Ag3Bi2 (C2/m)

This crystal was built from Ag3In2 (C2/m) by replacing In by Bi.

How was it computed?
The geometry is from r2SCAN (our DFT code, 500 eV cutoff) under symmetry constraints. Values from the hybrid HSE06 (our DFT code), PBEsol (our DFT code) and the machine-learned potential MACE-MPA-0 follow a separate relaxation.

Computing times, on virtual CPUs of a shared AMD EPYC server
Method | k-points | One run
r2SCAN (our DFT code) | 8×8×9 | 94 s on 1 CPU
r2SCAN (VASP) | 8×8×9 | not given
PBEsol (our DFT code) | 8×8×9 | 57 s on 1 CPU
r2SCAN+SOC (our DFT code) | 8×8×9 | 69 s on 4 CPUs
HSE06 (our DFT code) | 7×7×7 | 64 s on 6 CPUs
HSE12s (our DFT code) | 7×7×7 | 63 s on 6 CPUs
MACE-MPA-0 | n/a | under 1 s on 1 CPU
One run is the wall time to compute the 5-atom cell from scratch, at fixed geometry with those k-points, plus any analysis of its bands, orbitals and charges, which differs between methods.

The cell's proportions changed by 23% as it relaxed. The relaxed crystal lies within 0.1 Å of the higher symmetry Immm. In a test of crystals so near a higher symmetry, about one in twenty had stopped over 1 meV per atom short of its minimum. HSE06 tends to make a metal's bands too wide and its moments too large, so a GGA is often nearer to measurement. The density of states is a broadened average over interpolated bands, and can be 20% or more from the value at the Fermi level itself.

Where are the atoms?
{"space_group": "C2/m (No. 12)", "abc_angstrom": [9.951, 5.703, 4.636], "angles": [90, 117.16, 90], "sites": [["Ag", "2a", 0, 0, 0], ["Ag", "4h", 0, 0.2612, 0.5], ["Bi", "4i", 0.695, 0, 0.1906]]}

What does the calculation predict?
Formation energy (eV/atom): r2SCAN gives 0.160, HSE06 gives 0.107, PBEsol gives 0.095, MACE-MPA-0 gives 0.083
Volume per atom (Å³): r2SCAN gives 23.41, HSE06 gives 23.52, PBEsol gives 22.56, MACE-MPA-0 gives 24.19
Density of states at E_F (states/eV per atom): r2SCAN gives 0.36, HSE06 gives 0.33, PBEsol gives 0.37
Highest phonon at Γ (cm⁻¹): PBEsol gives 187, MACE-MPA-0 gives 156

It has no band gap in r2SCAN. It has none in HSE06 or HSE12s either.

What is known of its stability?
At 0 K, PBEsol finds a vibration that is very soft or unstable. In r2SCAN it is unstable against its elements.